Relaxed structures from a DFT study of interstitial W in BN (F-43m)

They can include metastable forms and reference structures, such as a clean host or a free molecule. Learned potentials proposed many of the starting structures, and made any amorphous part.

A periodic cell (B64N64W, charge +5, net moment 1 μB), relaxed in HSE06:
129
Lattice="-7.2194 0 7.2194 0 7.2194 7.2194 -7.2194 7.2194 0" pbc="T T T"
B -1.805 1.798 0.01
B -3.59 3.583 0.024
B -5.414 5.419 0.041
B -7.226 7.231 0.031
B -3.594 1.812 1.797
B -1.859 3.548 1.755
B -5.408 3.612 1.817
B -7.209 5.417 1.817
B -3.629 5.404 1.806
B -9.005 7.226 1.798
B -5.417 7.21 1.814
B -7.225 8.993 1.793
N -2.698 2.708 2.706
N -4.508 4.508 2.709
N -6.31 6.313 2.71
N -8.114 8.116 2.704
B -3.509 0.111 3.605
B -5.399 1.836 3.613
B -7.207 3.617 3.616
B -3.625 3.6 3.609
B -8.991 5.424 3.601
B -5.415 5.411 3.614
B -1.979 5.411 3.617
B -7.209 7.207 3.608
B -3.629 7.219 3.621
B -9.01 9.013 3.606
B -5.414 8.983 3.605
B -7.271 10.643 3.611
N -4.501 2.705 4.516
N -6.31 4.509 4.514
N -2.719 4.501 4.522
N -8.114 6.313 4.513
N -4.508 6.314 4.515
N -6.308 8.113 4.513
N -9.87 8.163 4.519
N -8.137 9.884 4.524
B -7.225 1.832 5.435
B -9.004 3.587 5.439
B -5.411 3.611 5.413
B -7.207 5.409 5.407
B -3.625 5.417 5.425
B -8.981 7.228 5.421
B -5.408 7.208 5.413
B -10.809 9.044 5.426
B -7.207 8.986 5.429
B -3.59 9.002 5.444
B -9.03 10.812 5.432
B -5.418 0.101 5.501
B -10.712 5.424 5.548
B -1.861 7.272 5.479
B -5.367 10.71 5.533
B -7.273 12.631 5.598
N -6.316 2.705 6.318
N -8.121 4.505 6.312
N -4.501 4.507 6.317
N -6.306 6.31 6.315
N -2.698 6.317 6.316
N -8.097 8.113 6.331
N -4.502 8.118 6.319
N -9.908 9.922 6.321
N -6.306 9.898 6.345
N -9.877 6.327 6.362
N -11.719 8.154 6.357
N -8.137 11.719 6.358
B -7.224 3.591 7.192
B -9.001 5.401 7.228
B -5.398 5.411 7.187
B -7.193 7.213 7.21
B -3.595 7.229 7.213
B -12.631 9.021 7.223
B -9.003 9.016 7.228
B -5.39 9.005 7.24
B -10.808 10.818 7.2
B -9.01 12.636 7.231
B -10.817 7.229 7.252
B -7.207 10.815 7.258
N -8.12 2.705 8.123
N -9.919 4.506 8.126
N -6.307 4.492 8.093
N -11.725 6.314 8.126
N -8.106 6.308 8.118
N -4.496 6.31 8.113
N -13.534 8.119 8.123
N -9.904 8.109 8.133
N -6.294 8.104 8.138
N -2.701 8.121 8.122
N -11.719 9.887 8.089
N -8.097 9.912 8.129
N -4.502 9.924 8.124
N -9.871 11.724 8.08
N -6.308 11.729 8.129
N -8.114 13.537 8.126
B -5.418 3.525 8.924
B -7.226 5.38 8.871
B -3.51 5.417 8.913
B -9.016 7.214 9.029
B -5.328 7.277 8.965
B -10.817 8.992 9.015
B -7.193 9.034 9.031
B -8.981 10.824 9.015
N -11.553 11.564 9.645
N -8.104 4.517 9.946
N -9.939 6.317 9.925
N -11.725 8.116 9.928
N -8.106 8.124 9.935
N -4.497 8.128 9.931
N -13.525 9.911 9.923
N -9.879 9.882 9.915
N -6.306 9.927 9.932
N -8.114 11.729 9.929
N -9.922 13.53 9.931
N -6.378 6.271 9.963
B -7.295 5.403 10.832
B -9.001 9.017 10.845
B -10.712 10.696 10.822
B -7.23 7.371 10.866
W -12.229 12.447 11.025
N -8.103 6.295 11.724
N -9.92 8.117 11.737
N -6.308 8.148 11.749
N -11.735 9.925 11.721
N -8.122 9.93 11.736
N -9.946 11.744 11.717
N -13.766 11.642 11.818
N -11.543 13.819 11.905
N -8.121 8.12 13.538
N -9.924 9.922 13.54
N -11.736 11.741 13.536
N -13.526 13.537 13.549

A periodic cell (B64N64W, charge +5, net moment 1 μB), relaxed in DD-RSH-CAM:
129
Lattice="-7.2194 0 7.2194 0 7.2194 7.2194 -7.2194 7.2194 0" pbc="T T T"
B -1.804 1.797 0.01
B -3.589 3.582 0.025
B -5.414 5.419 0.041
B -7.226 7.231 0.031
B -3.594 1.813 1.797
B -1.861 3.546 1.753
B -5.407 3.612 1.817
B -7.209 5.416 1.818
B -3.629 5.404 1.806
B -9.004 7.226 1.798
B -5.417 7.21 1.814
B -7.225 8.993 1.794
N -2.698 2.707 2.705
N -4.508 4.508 2.709
N -6.31 6.313 2.71
N -8.114 8.116 2.704
B -3.509 0.111 3.606
B -5.399 1.836 3.614
B -7.207 3.617 3.616
B -3.625 3.6 3.609
B -8.992 5.423 3.601
B -5.415 5.411 3.614
B -1.98 5.411 3.617
B -7.209 7.207 3.609
B -3.63 7.219 3.621
B -9.01 9.013 3.607
B -5.414 8.983 3.606
B -7.27 10.644 3.611
N -4.501 2.706 4.515
N -6.31 4.509 4.514
N -2.72 4.502 4.521
N -8.113 6.313 4.513
N -4.508 6.314 4.515
N -6.308 8.113 4.514
N -9.87 8.163 4.518
N -8.136 9.884 4.523
B -7.224 1.832 5.435
B -9.003 3.587 5.439
B -5.411 3.611 5.413
B -7.207 5.409 5.407
B -3.626 5.417 5.425
B -8.981 7.228 5.421
B -5.408 7.208 5.413
B -10.809 9.044 5.426
B -7.206 8.986 5.429
B -3.589 9.001 5.445
B -9.03 10.813 5.432
B -5.418 0.101 5.5
B -10.711 5.422 5.548
B -1.863 7.274 5.481
B -5.362 10.706 5.537
B -7.273 12.631 5.597
N -6.316 2.704 6.318
N -8.121 4.505 6.313
N -4.501 4.507 6.317
N -6.305 6.31 6.315
N -2.698 6.317 6.316
N -8.097 8.113 6.33
N -4.501 8.118 6.319
N -9.909 9.922 6.32
N -6.305 9.898 6.344
N -9.877 6.325 6.362
N -11.72 8.154 6.356
N -8.136 11.72 6.357
B -7.224 3.59 7.192
B -9.001 5.401 7.228
B -5.399 5.411 7.187
B -7.193 7.213 7.21
B -3.594 7.229 7.213
B -12.63 9.021 7.223
B -9.003 9.016 7.228
B -5.389 9.005 7.24
B -10.808 10.818 7.2
B -9.01 12.636 7.231
B -10.817 7.228 7.252
B -7.207 10.816 7.258
N -8.12 2.704 8.123
N -9.919 4.505 8.126
N -6.308 4.492 8.092
N -11.725 6.314 8.126
N -8.106 6.307 8.117
N -4.495 6.311 8.113
N -13.535 8.119 8.123
N -9.905 8.109 8.133
N -6.293 8.104 8.137
N -2.7 8.12 8.122
N -11.72 9.888 8.09
N -8.097 9.912 8.129
N -4.501 9.924 8.124
N -9.871 11.725 8.08
N -6.308 11.729 8.129
N -8.114 13.538 8.126
B -5.417 3.526 8.924
B -7.227 5.379 8.87
B -3.509 5.416 8.912
B -9.016 7.214 9.03
B -5.323 7.282 8.96
B -10.817 8.992 9.016
B -7.193 9.034 9.031
B -8.981 10.824 9.015
N -11.554 11.567 9.647
N -8.104 4.518 9.946
N -9.939 6.317 9.926
N -11.725 8.116 9.928
N -8.106 8.124 9.936
N -4.496 8.128 9.931
N -13.526 9.911 9.924
N -9.88 9.883 9.916
N -6.305 9.927 9.932
N -8.113 11.729 9.929
N -9.922 13.53 9.931
N -6.383 6.269 9.964
B -7.3 5.404 10.831
B -9.001 9.017 10.845
B -10.71 10.695 10.825
B -7.231 7.371 10.867
W -12.232 12.45 11.022
N -8.103 6.295 11.723
N -9.919 8.117 11.737
N -6.308 8.148 11.749
N -11.734 9.924 11.722
N -8.122 9.93 11.737
N -9.945 11.743 11.718
N -13.767 11.646 11.813
N -11.545 13.817 11.903
N -8.121 8.119 13.538
N -9.923 9.922 13.541
N -11.735 11.74 13.537
N -13.526 13.537 13.549

A periodic cell (B64N64W, charge +4, net moment 2 μB), relaxed in DD-RSH-CAM:
129
Lattice="-7.2194 0 7.2194 0 7.2194 7.2194 -7.2194 7.2194 0" pbc="T T T"
B -1.806 1.798 0.008
B -3.595 3.589 0.013
B -5.403 5.408 0.032
B -7.221 7.224 0.028
B -3.597 1.804 1.8
B -1.861 3.544 1.752
B -5.405 3.607 1.815
B -7.207 5.412 1.819
B -3.627 5.401 1.804
B -9.008 7.218 1.806
B -5.413 7.209 1.815
B -7.22 8.995 1.801
N -2.698 2.703 2.708
N -4.507 4.505 2.711
N -6.307 6.311 2.712
N -8.112 8.113 2.707
B -5.399 1.826 3.615
B -7.206 3.612 3.618
B -3.626 3.596 3.61
B -8.996 5.412 3.613
B -5.413 5.408 3.616
B -1.985 5.408 3.619
B -7.207 7.206 3.613
B -3.628 7.221 3.623
B -10.731 7.308 3.636
B -9.007 9.01 3.611
B -5.403 8.991 3.616
B -7.255 10.652 3.631
N -4.502 2.701 4.517
N -6.307 4.506 4.516
N -2.724 4.499 4.524
N -8.108 6.311 4.516
N -4.508 6.312 4.518
N -6.305 8.112 4.516
N -9.867 8.161 4.523
N -8.135 9.883 4.524
B -7.22 1.823 5.432
B -9.011 3.598 5.427
B -5.411 3.607 5.417
B -7.206 5.406 5.412
B -3.627 5.415 5.429
B -8.98 7.221 5.428
B -5.406 7.21 5.418
B -10.808 9.039 5.429
B -7.201 8.99 5.43
B -3.596 9.012 5.435
B -9.027 10.811 5.433
B -10.722 5.443 5.52
B -12.606 7.294 5.494
B -1.864 7.274 5.481
B -5.361 10.734 5.506
B -7.258 12.609 5.588
N -6.313 2.701 6.321
N -8.114 4.502 6.317
N -4.502 4.505 6.321
N -6.304 6.31 6.317
N -2.699 6.314 6.32
N -8.095 8.117 6.327
N -4.5 8.116 6.322
N -9.909 9.922 6.321
N -6.3 9.904 6.338
N -9.864 6.318 6.371
N -11.718 8.152 6.359
N -8.136 11.719 6.359
B -7.22 3.592 7.2
B -9.004 5.403 7.222
B -5.399 5.409 7.198
B -10.809 7.221 7.249
B -7.198 7.219 7.203
B -3.598 7.225 7.221
B -12.625 9.019 7.228
B -9.002 9.017 7.227
B -5.39 9.013 7.231
B -10.809 10.816 7.208
B -9.009 12.631 7.235
B -7.201 10.814 7.254
N -8.118 2.703 8.127
N -9.918 4.503 8.128
N -6.303 4.501 8.107
N -11.722 6.311 8.127
N -8.125 6.314 8.098
N -4.501 6.302 8.124
N -13.532 8.116 8.125
N -9.906 8.112 8.131
N -6.298 8.118 8.124
N -2.7 8.116 8.126
N -11.718 9.887 8.094
N -8.096 9.915 8.126
N -4.5 9.92 8.126
N -9.87 11.72 8.084
N -6.305 11.726 8.13
N -8.112 13.534 8.129
B -7.24 5.415 8.857
B -10.737 12.604 8.939
B -9.023 7.221 9.023
B -5.351 7.282 8.959
B -10.809 8.997 9.024
B -7.198 9.041 9.025
B -12.606 10.755 8.955
B -8.982 10.816 9.023
N -11.51 11.521 9.708
N -9.941 6.316 9.926
N -6.483 6.357 9.877
N -11.723 8.115 9.931
N -8.125 8.143 9.929
N -4.502 8.116 9.94
N -13.524 9.91 9.93
N -9.868 9.875 9.925
N -6.304 9.924 9.932
N -8.108 11.726 9.931
N -9.92 13.524 9.937
N -8.107 4.522 9.952
B -7.324 5.427 10.809
B -7.242 7.382 10.825
B -9.005 9.023 10.84
B -10.729 10.728 10.796
W -12.357 12.584 10.911
N -8.107 6.287 11.718
N -9.918 8.114 11.738
N -6.303 8.131 11.738
N -11.724 9.92 11.724
N -8.115 9.925 11.739
N -9.926 11.737 11.724
N -13.742 11.633 11.825
N -11.492 13.766 11.955
N -8.119 8.115 13.539
N -9.921 9.921 13.541
N -11.724 11.737 13.539
N -13.523 13.529 13.549

A periodic cell (B64N64W, charge +3, net moment 1 μB), relaxed in DD-RSH-CAM:
129
Lattice="-7.2194 0 7.2194 0 7.2194 7.2194 -7.2194 7.2194 0" pbc="T T T"
B -1.797 1.8 0.007
B -3.59 3.593 0.013
B -5.398 5.4 0.029
B -7.216 7.212 0.022
B -3.586 1.81 1.801
B -5.398 3.608 1.813
B -1.828 3.568 1.766
B -7.207 5.409 1.818
B -3.614 5.402 1.808
B -9.007 7.216 1.809
B -5.41 7.207 1.817
B -7.215 9.002 1.813
N -2.682 2.712 2.711
N -4.5 4.506 2.712
N -6.306 6.309 2.713
N -8.111 8.112 2.712
B -5.387 1.834 3.606
B -7.208 3.615 3.615
B -3.612 3.599 3.612
B -9.008 5.413 3.611
B -5.407 5.409 3.615
B -1.937 5.393 3.635
B -7.207 7.207 3.615
B -3.614 7.217 3.623
B -10.762 7.282 3.622
B -9.012 9.003 3.619
B -5.398 8.995 3.624
B -7.231 10.674 3.707
N -4.498 2.705 4.515
N -6.306 4.508 4.514
N -2.715 4.493 4.53
N -8.112 6.311 4.515
N -4.5 6.311 4.517
N -9.89 8.143 4.52
N -6.304 8.108 4.521
N -8.148 9.861 4.542
B -7.219 1.828 5.429
B -9.015 3.604 5.421
B -5.407 3.61 5.414
B -7.207 5.409 5.409
B -3.612 5.413 5.426
B -8.998 7.215 5.422
B -5.398 7.212 5.417
B -10.816 9.029 5.428
B -7.207 8.978 5.446
B -3.591 9.012 5.432
B -9.03 10.798 5.446
B -10.753 5.433 5.491
B -12.608 7.282 5.485
B -1.829 7.259 5.457
B -5.405 10.709 5.534
B -7.235 12.534 5.569
N -6.311 2.704 6.318
N -8.115 4.506 6.312
N -4.498 4.507 6.317
N -6.302 6.314 6.312
N -2.683 6.312 6.312
N -8.111 8.108 6.327
N -4.49 8.113 6.321
N -9.92 9.913 6.329
N -9.887 6.315 6.353
N -11.725 8.146 6.357
N -6.303 9.855 6.386
N -8.149 11.701 6.382
B -7.218 3.595 7.196
B -9.016 5.405 7.208
B -5.387 5.419 7.191
B -10.818 7.215 7.245
B -7.199 7.23 7.193
B -3.586 7.224 7.215
B -12.628 9.016 7.229
B -9.013 9.013 7.231
B -5.391 9.006 7.239
B -10.816 10.816 7.215
B -9.013 12.624 7.241
B -7.208 10.798 7.266
N -8.107 2.708 8.129
N -9.906 4.507 8.131
N -6.298 4.506 8.092
N -11.72 6.308 8.132
N -8.133 6.321 8.081
N -4.495 6.316 8.111
N -13.531 8.113 8.128
N -9.914 8.109 8.133
N -6.298 8.137 8.104
N -2.689 8.119 8.123
N -11.724 9.887 8.098
N -8.112 9.915 8.134
N -4.49 9.922 8.13
N -9.891 11.723 8.1
N -6.304 11.721 8.134
N -8.111 13.53 8.13
B -7.209 5.446 8.803
B -5.369 7.296 8.947
B -9.027 7.22 9.024
B -10.818 9 9.029
B -7.199 9.051 9.014
B -12.607 10.76 8.964
B -8.999 10.822 9.029
B -10.764 12.619 8.963
N -11.566 11.554 9.731
N -6.406 6.469 9.768
N -9.925 6.309 9.933
N -11.72 8.11 9.934
N -4.496 8.131 9.926
N -8.133 8.161 9.922
N -13.522 9.912 9.945
N -9.889 9.89 9.928
N -6.302 9.93 9.928
N -8.112 11.727 9.931
N -9.921 13.529 9.931
N -8.075 4.53 9.992
B -7.276 5.63 10.614
B -7.212 7.44 10.796
B -9.017 9.036 10.839
B -10.755 10.753 10.807
W -12.55 12.518 10.957
N -8.079 6.252 11.715
N -9.906 8.112 11.735
N -6.298 8.149 11.734
N -11.716 9.906 11.738
N -8.115 9.93 11.735
N -9.926 11.734 11.726
N -11.559 13.736 11.912
N -13.687 11.457 12.002
N -8.107 8.114 13.534
N -9.912 9.921 13.541
N -13.523 13.515 13.547
N -11.717 11.723 13.554

A periodic cell (B64N64W, charge +2), relaxed in DD-RSH-CAM:
129
Lattice="-7.2194 0 7.2194 0 7.2194 7.2194 -7.2194 7.2194 0" pbc="T T T"
B -1.789 0.028 1.816
B -3.598 1.831 1.805
B -7.202 5.439 1.787
B -3.616 5.392 1.803
N -2.709 2.715 2.73
N -4.529 4.487 2.733
N -6.313 6.33 2.699
N -8.111 8.138 2.711
B -9.038 5.44 3.623
B -1.804 5.403 3.602
B -5.388 5.469 3.609
B -10.82 7.228 3.63
B -7.214 7.232 3.61
B -3.623 7.202 3.6
B -9.015 9.034 3.62
B -5.412 9.021 3.61
B -3.554 3.651 3.669
N -2.664 4.553 4.532
N -8.124 6.33 4.51
N -4.487 6.334 4.524
N -9.919 8.131 4.523
N -6.309 8.123 4.513
N -8.113 9.932 4.518
W -6.227 2.867 4.599
N -6.266 4.726 4.56
N -4.277 2.883 4.781
B -10.831 5.414 5.418
B -7.215 5.467 5.436
B -3.54 5.482 5.438
B -9.022 7.217 5.415
B -5.403 7.232 5.421
B -1.832 7.192 5.4
B -7.215 9.021 5.413
B -3.618 9.024 5.408
B -8.991 10.84 5.433
B -10.747 9.017 5.485
B -4.918 3.612 5.907
N -8.09 4.487 6.294
N -9.923 6.302 6.309
N -6.299 6.334 6.336
N -2.673 6.356 6.332
N -11.723 8.119 6.319
N -8.118 8.109 6.309
N -4.503 8.132 6.319
N -6.314 9.927 6.313
N -8.104 11.746 6.324
N -9.861 9.927 6.375
N -6.042 2.882 6.546
N -4.346 4.695 6.478
B -9.019 1.832 7.226
B -12.627 5.414 7.213
B -9.022 5.393 7.21
B -14.414 7.229 7.223
B -10.826 7.194 7.219
B -7.225 7.202 7.202
B -3.591 7.255 7.233
B -9.013 9.003 7.217
B -5.416 9.024 7.206
B -7.215 10.828 7.206
B -8.99 12.662 7.228
B -7.156 3.651 7.27
B -5.387 5.482 7.285
B -12.559 9.017 7.297
B -10.718 10.845 7.326
N -8.092 2.716 8.113
N -9.926 4.497 8.116
N -11.733 6.302 8.119
N -8.128 6.289 8.1
N -13.52 8.131 8.122
N -9.935 8.097 8.107
N -6.331 8.095 8.086
N -2.693 8.152 8.13
N -8.143 9.911 8.088
N -4.514 9.928 8.116
N -6.316 11.737 8.112
N -8.101 13.562 8.122
N -6.291 4.553 8.159
N -4.491 6.357 8.15
N -11.667 9.927 8.181
N -9.886 11.765 8.155
B -7.302 8.945 8.909
B -9.017 3.609 9.027
B -7.222 5.402 9.021
B -12.63 7.217 9.022
B -9.06 7.168 8.984
B -5.423 7.192 8.992
B -14.424 9.034 9.029
B -10.827 9.003 9.032
B -9.061 10.822 8.983
B -5.409 10.839 8.978
B -12.611 10.84 9.053
B -10.815 12.662 9.054
N -6.426 9.862 9.748
N -8.12 4.504 9.922
N -9.943 6.289 9.914
N -6.329 6.292 9.901
N -11.733 8.11 9.924
N -8.175 8.065 9.866
N -4.503 8.104 9.893
N -13.523 9.932 9.929
N -9.954 9.911 9.898
N -11.718 11.746 9.938
N -8.172 11.763 9.869
N -9.919 13.562 9.941
B -5.598 8.763 10.538
B -7.561 10.645 10.481
B -7.292 7.118 10.75
B -9.135 8.944 10.742
B -14.433 10.828 10.83
B -10.838 10.829 10.829
B -12.635 12.629 10.83
N -6.414 7.991 11.626
N -8.293 9.86 11.614
N -8.141 6.292 11.713
N -9.955 8.094 11.71
N -11.728 9.927 11.727
N -13.532 11.734 11.729
N -9.929 11.737 11.725
N -11.733 13.544 11.728
B -7.509 8.759 12.44
B -12.632 10.829 12.631
B -9.065 10.841 12.636
B -14.433 12.63 12.628
B -12.619 14.408 12.644
N -8.148 8.105 13.539
N -9.926 9.929 13.528
N -11.731 11.731 13.53
N -13.533 13.544 13.528
B -10.829 10.831 14.434

A periodic cell (B64N64W, charge +1, net moment 1 μB), relaxed in DD-RSH-CAM:
129
Lattice="-7.2194 0 7.2194 0 7.2194 7.2194 -7.2194 7.2194 0" pbc="T T T"
B -1.822 3.615 1.82
N -6.144 6.252 2.484
N -8.234 8.197 2.637
N -2.737 2.727 2.711
N -4.451 4.472 2.661
B -5.103 5.578 3.251
B -1.876 1.862 3.622
B -3.612 3.613 3.62
B -7.765 7.274 3.55
N -8.452 6.408 4.426
N -4.356 6.41 4.414
N -4.536 2.727 4.514
N -2.71 4.526 4.506
W -6.419 6.356 4.504
N -9.997 8.175 4.514
N -8.13 9.938 4.507
N -6.136 8.366 4.58
N -6.461 4.346 4.694
B -5.112 7.595 5.264
B -5.428 0.015 5.414
B -3.644 1.836 5.416
B -1.808 3.624 5.416
B -3.583 5.429 5.409
B -9.133 7.259 5.433
B -7.192 9.08 5.431
B -5.422 3.574 5.451
B -7.189 5.038 5.813
N -4.522 4.533 6.304
N -9.957 6.329 6.326
N -2.71 6.332 6.309
N -11.745 8.14 6.313
N -8.12 8.117 6.293
N -9.933 9.945 6.308
N -6.319 9.963 6.332
N -8.127 11.746 6.31
N -6.329 2.677 6.358
N -8.26 4.418 6.419
N -4.449 8.178 6.366
N -6.467 6.13 6.51
B -7.227 0.009 7.217
B -5.42 1.808 7.227
B -3.609 3.627 7.212
B -1.809 5.423 7.214
B -10.828 7.242 7.202
B -7.271 7.185 7.25
B -3.613 7.22 7.225
B -9.022 9.041 7.207
B -5.432 9.048 7.232
B -1.823 9.02 7.223
B -7.221 10.844 7.215
B -3.633 10.837 7.221
B -7.236 3.539 7.301
B -9.075 5.421 7.255
B -5.42 5.388 7.27
N -9.944 4.513 8.124
N -11.699 6.343 8.073
N -8.164 6.318 8.147
N -4.534 6.324 8.111
N -13.544 8.139 8.114
N -9.918 8.146 8.101
N -6.333 8.121 8.107
N -2.738 8.126 8.11
N -11.731 9.947 8.109
N -8.123 9.945 8.111
N -4.531 9.933 8.124
N -9.933 11.748 8.11
N -6.319 11.725 8.094
N -8.131 13.549 8.117
N -8.146 2.686 8.15
N -6.328 4.477 8.164
B -12.592 7.272 8.946
B -7.223 1.813 9.027
B -5.421 3.612 9.031
B -10.786 5.437 8.971
B -7.237 5.413 9.04
B -3.644 5.423 9.003
B -9.019 7.242 9.012
B -5.438 7.228 9.017
B -1.878 7.217 8.975
B -7.229 9.041 9.018
B -3.64 9.032 9.026
B -10.811 9.063 8.994
B -5.432 10.826 9.011
B -9.022 10.851 9.016
B -7.194 12.625 8.979
N -8.136 4.516 9.932
N -9.898 6.345 9.892
N -6.333 6.326 9.922
N -8.121 8.141 9.915
N -4.544 8.138 9.919
N -11.703 8.173 9.884
N -13.543 9.944 9.915
N -9.918 9.955 9.91
N -6.333 9.95 9.935
N -11.745 11.744 9.917
N -8.123 11.762 9.937
N -9.998 13.542 9.882
B -7.227 3.621 10.829
B -9.021 5.431 10.824
B -5.428 5.426 10.823
B -7.228 7.235 10.824
B -3.657 7.24 10.819
B -10.741 7.305 10.753
B -9.018 9.048 10.816
B -5.438 9.042 10.83
B -12.592 9.119 10.786
B -10.828 10.858 10.817
B -9.135 12.623 10.798
B -7.271 10.814 10.871
N -8.128 6.331 11.725
N -6.332 8.135 11.731
N -9.899 8.165 11.711
N -8.161 9.914 11.739
N -11.696 9.987 11.713
N -13.545 11.743 11.726
N -9.958 11.731 11.728
N -11.751 13.55 11.726
B -7.226 5.427 12.63
B -9.022 7.235 12.627
B -7.237 9.02 12.645
B -10.788 9.087 12.622
B -9.075 10.806 12.638
B -12.632 10.856 12.63
B -10.849 12.647 12.631
N -8.136 8.126 13.54
N -9.943 9.934 13.543
N -11.739 11.745 13.531
N -13.545 13.548 13.532
B -12.633 12.648 14.422

A periodic cell (B64N64W), relaxed in DD-RSH-CAM:
129
Lattice="-7.2194 0 7.2194 0 7.2194 7.2194 -7.2194 7.2194 0" pbc="T T T"
B -1.826 3.618 1.816
N -6.164 6.273 2.462
N -8.227 8.203 2.632
N -2.738 2.73 2.71
N -4.461 4.48 2.659
B -5.171 5.565 3.264
B -7.73 7.281 3.542
B -5.434 1.824 3.613
B -1.872 1.862 3.617
B -3.62 3.619 3.617
B -7.256 3.595 3.673
N -8.449 6.428 4.4
N -4.35 6.418 4.424
N -4.528 2.721 4.516
N -2.712 4.527 4.504
W -6.413 6.331 4.508
N -9.994 8.177 4.512
N -8.132 9.943 4.505
N -6.152 8.379 4.569
N -6.455 4.305 4.733
B -5.16 7.581 5.277
B -5.426 0.017 5.414
B -3.639 1.835 5.412
B -1.811 3.625 5.413
B -3.595 5.437 5.404
B -9.121 7.256 5.42
B -7.188 9.078 5.426
B -5.42 3.567 5.455
B -7.159 5.047 5.794
N -4.513 4.525 6.312
N -9.953 6.33 6.319
N -2.712 6.333 6.311
N -11.742 8.138 6.312
N -8.114 8.112 6.291
N -9.928 9.942 6.308
N -6.32 9.967 6.333
N -8.129 11.747 6.309
N -6.326 2.666 6.365
N -8.259 4.428 6.411
N -4.457 8.181 6.363
N -6.451 6.104 6.533
B -7.23 0.013 7.217
B -5.423 1.807 7.228
B -3.606 3.626 7.212
B -12.632 5.43 7.204
B -9.07 5.417 7.246
B -1.812 5.426 7.213
B -10.826 7.238 7.2
B -7.253 7.166 7.244
B -3.619 7.223 7.223
B -9.015 9.035 7.206
B -5.43 9.047 7.232
B -1.826 9.025 7.222
B -7.219 10.844 7.214
B -3.631 10.839 7.221
B -7.243 3.553 7.287
B -5.419 5.384 7.273
N -8.148 2.693 8.145
N -9.946 4.516 8.124
N -11.7 6.344 8.071
N -8.163 6.316 8.147
N -4.528 6.322 8.117
N -13.545 8.145 8.109
N -9.916 8.143 8.101
N -6.329 8.12 8.109
N -2.739 8.129 8.109
N -11.729 9.945 8.111
N -8.119 9.943 8.112
N -4.532 9.936 8.124
N -9.929 11.747 8.113
N -6.321 11.725 8.091
N -8.135 13.551 8.112
N -6.326 4.472 8.172
B -12.605 7.273 8.946
B -7.226 1.82 9.019
B -5.423 3.611 9.033
B -10.797 5.434 8.979
B -7.235 5.41 9.037
B -3.64 5.426 9.004
B -9.02 7.236 9.013
B -5.434 7.227 9.016
B -1.875 7.223 8.976
B -7.225 9.038 9.02
B -3.639 9.035 9.025
B -10.812 9.06 8.998
B -5.431 10.829 9.014
B -9.016 10.851 9.021
B -7.192 12.632 8.979
N -8.138 4.517 9.931
N -9.902 6.344 9.894
N -6.331 6.325 9.923
N -8.122 8.14 9.917
N -4.542 8.138 9.919
N -11.708 8.172 9.884
N -13.545 9.947 9.912
N -6.33 9.948 9.937
N -9.917 9.955 9.913
N -11.743 11.744 9.918
N -8.117 11.762 9.941
N -9.996 13.544 9.879
B -7.229 3.621 10.826
B -9.027 5.432 10.822
B -5.426 5.426 10.822
B -7.228 7.235 10.823
B -3.651 7.241 10.817
B -10.755 7.295 10.764
B -9.021 9.046 10.822
B -12.602 9.114 10.786
B -10.826 10.858 10.82
B -9.124 12.633 10.798
N -8.129 6.332 11.725
N -6.332 8.134 11.731
N -9.901 8.164 11.713
N -8.163 9.91 11.742
N -11.698 9.987 11.713
N -13.546 11.745 11.726
N -9.955 11.736 11.726
N -11.75 13.551 11.725
B -7.228 5.428 12.63
B -9.027 7.238 12.627
B -7.236 9.022 12.649
B -10.796 9.082 12.625
B -9.071 10.814 12.642
B -12.631 10.855 12.629
B -10.845 12.648 12.63
N -8.138 8.127 13.54
N -9.945 9.935 13.542
N -11.739 11.747 13.53
N -13.546 13.55 13.531
